Relaxed structures: Cu2Mn2AsSb

One point defect at a time was put into Cu2Mn2AsSb: Cu vacancy; As vacancy; As-on-Sb antisite. The perfect cell has 24 atoms. Its lattice was held, and the atoms relaxed.

Cu2Mn2AsSb (P4mm), spin-polarized, relaxed in PBEsol (VASP):
{"group": "P4mm", "cell": {"a": 3.717, "c": 6.49}, "sites": [["As", "1b", 0.5, 0.5, 0.2736], ["Cu", "2c", 0, 0.5, 0.0154], ["Mn", "1a", 0, 0, 0.3303], ["Mn", "1b", 0.5, 0.5, 0.6393], ["Sb", "1a", 0, 0, 0.7259]]}

A neutral Cu vacancy in Cu2Mn2AsSb (P4mm), 24-atom cell, spin-polarized, relaxed in PBEsol (VASP):
{"group": "Imm2", "cell": {"a": 7.435, "b": 7.435, "c": 12.98}, "sites": [["As", "4c", 0.2448, 0.5, 0.869], ["As", "4c", 0.2472, 0, 0.8617], ["Cu", "2a", 0, 0, 0.4987], ["Cu", "2a", 0, 0, 0.9968], ["Cu", "2b", 0, 0.5, 0.484], ["Cu", "8e", 0.244, 0.2518, 0.4916], ["Mn", "4c", 0.2222, 0, 0.1847], ["Mn", "4c", 0.2307, 0, 0.6789], ["Mn", "4d", 0, 0.2427, 0.3296], ["Mn", "4d", 0, 0.2533, 0.8401], ["Sb", "4d", 0, 0.2679, 0.6395], ["Sb", "4d", 0, 0.2749, 0.1274]]}

A neutral As vacancy in Cu2Mn2AsSb (P4mm), 24-atom cell, spin-polarized, relaxed in PBEsol (VASP):
{"group": "I4mm", "cell": {"a": 7.435, "c": 12.98}, "sites": [["As", "2a", 0, 0, 0.105], ["As", "4b", 0, 0.5, 0.1083], ["Cu", "8d", 0, 0.2395, 0.7315], ["Cu", "8d", 0, 0.2528, 0.2365], ["Mn", "2a", 0, 0, 0.5829], ["Mn", "2a", 0, 0, 0.9141], ["Mn", "4b", 0, 0.5, 0.4245], ["Mn", "8c", 0.2461, 0.2461, 0.0809], ["Sb", "8c", 0.2449, 0.2449, 0.3809]]}

A neutral As-on-Sb antisite in Cu2Mn2AsSb (P4mm), 24-atom cell, spin-polarized, relaxed in PBEsol (VASP):
{"group": "I4mm", "cell": {"a": 7.435, "c": 12.98}, "sites": [["As", "2a", 0, 0, 0.1365], ["As", "8c", 0.2493, 0.2493, 0.8632], ["Cu", "8d", 0, 0.2452, 0.9967], ["Cu", "8d", 0, 0.2485, 0.4914], ["Mn", "2a", 0, 0, 0.3238], ["Mn", "2a", 0, 0, 0.8367], ["Mn", "4b", 0, 0.5, 0.3354], ["Mn", "8c", 0.2389, 0.2389, 0.1787], ["Sb", "2a", 0, 0, 0.6384], ["Sb", "4b", 0, 0.5, 0.1366]]}
